Ta3Mn4C7 (Cmcm)

The starting structure is that of Nb3Co4B7 (Cmcm), with Co replaced by Mn, B replaced by C, and Nb replaced by Ta.

Method
VASP relaxed the atoms and the lattice in PBE, with PBE PAW potentials (C, Mn_pv, Ta_pv), a 520 eV cutoff, Gaussian smearing of 0.1 eV and 9×3×9 k-points along the computed cell's own vectors. The spins are collinear and spin–orbit coupling is left out, so no moment has an orbital part. An atom's moment is the part within a sphere round it, so the atoms' moments needn't add up to the cell's. In a test, such moments on V to Ni lay typically 0.2 to 0.4 μB from measured ordered moments. In a test, a search of spin orders like the one below ended with antiparallel spins for three in four known antiferromagnets, and with parallel ones for seven in eight ferromagnets.

Computing times, on virtual CPUs of a shared server
Method | k-points | Work | Runs | Total CPU time
PBE (VASP) | 9×3×9 | 1 cell of 28 atoms, relaxed | 5 | 13 h
A total includes any relaxation, mostly from another method's geometry, and further runs for band edges, spin states, other properties or references, whose cells and meshes can differ.

A machine-learned potential finds that the relaxed structure, once disturbed, distorts and gains about 27 meV per atom or more. The atoms moved far, or the cell changed much in shape, as it relaxed. So its bonds may not be those of the starting structure. The PBE formation energy is against the pure elements, each relaxed by the same method, and has no fitted corrections. In a test on known compounds, such values lay typically 0.05 eV per atom from measured enthalpies, and over 0.18 in one case of ten.

Structure
The crystal is orthorhombic (Cmcm). Its 28-atom cell in fractional coordinates:
a, b, c = 3.03, 8.984, 10.16 Å; α, β, γ = 90°, 81.42°, 90°
C 0.061 0.25 0.878
C 0.939 0.75 0.122
C 0.135 0.6667 0.7299
C 0.865 0.3333 0.2701
C 0.865 0.1667 0.2701
C 0.135 0.8333 0.7299
C 0.2955 0.6182 0.4091
C 0.7045 0.3818 0.5909
C 0.7045 0.1182 0.5909
C 0.2955 0.8818 0.4091
C 0.0654 0.6119 0.8692
C 0.9346 0.3881 0.1308
C 0.9346 0.1119 0.1308
C 0.0654 0.8881 0.8692
Mn 0.4801 0.25 0.0399
Mn 0.5199 0.75 0.9601
Mn 0.1622 0.25 0.6756
Mn 0.8378 0.75 0.3244
Mn 0.2017 0.5105 0.5966
Mn 0.7983 0.4895 0.4034
Mn 0.7983 0.0105 0.4034
Mn 0.2017 0.9895 0.5966
Ta 0.2846 0.25 0.4308
Ta 0.7154 0.75 0.5692
Ta 0.4153 0.561 0.1693
Ta 0.5847 0.439 0.8307
Ta 0.5847 0.061 0.8307
Ta 0.4153 0.939 0.1693

Spin moments in μB, in the same order of atoms:
PBE: −0.01 −0.01 0.02 0.02 0.02 0.02 0.00 0.00 0.00 0.00 −0.05 −0.05 −0.05 −0.05 1.96 1.96 0.70 0.70 −0.15 −0.15 −0.15 −0.15 −0.01 −0.01 −0.05 −0.05 −0.05 −0.05

Results
Property | Method and value
Net spin moment of the 28-atom cell | PBE gives 4.31 μB
Formation energy | PBE gives 0.195 eV/atom
Volume | PBE gives 9.77 Å³ per atom

In PBE the state given has antiparallel spins that don't cancel, and no gap or one of under 0.1 eV. Its spins started with sizes of 4 μB on Mn. The crystal was first relaxed from a start with parallel spins, and two other patterns of signs were then tried at that geometry. The first state is the one given. The nearest other had antiparallel spins that cancel, and lay 2 meV per atom of Mn above it. So small a difference leaves the true order open. The relaxation kept the symmetry of the atoms and their starting spins. Any distortions of under 0.02 Å were then averaged out.

As the formation energy is positive, the crystal is unstable against its elements in this method.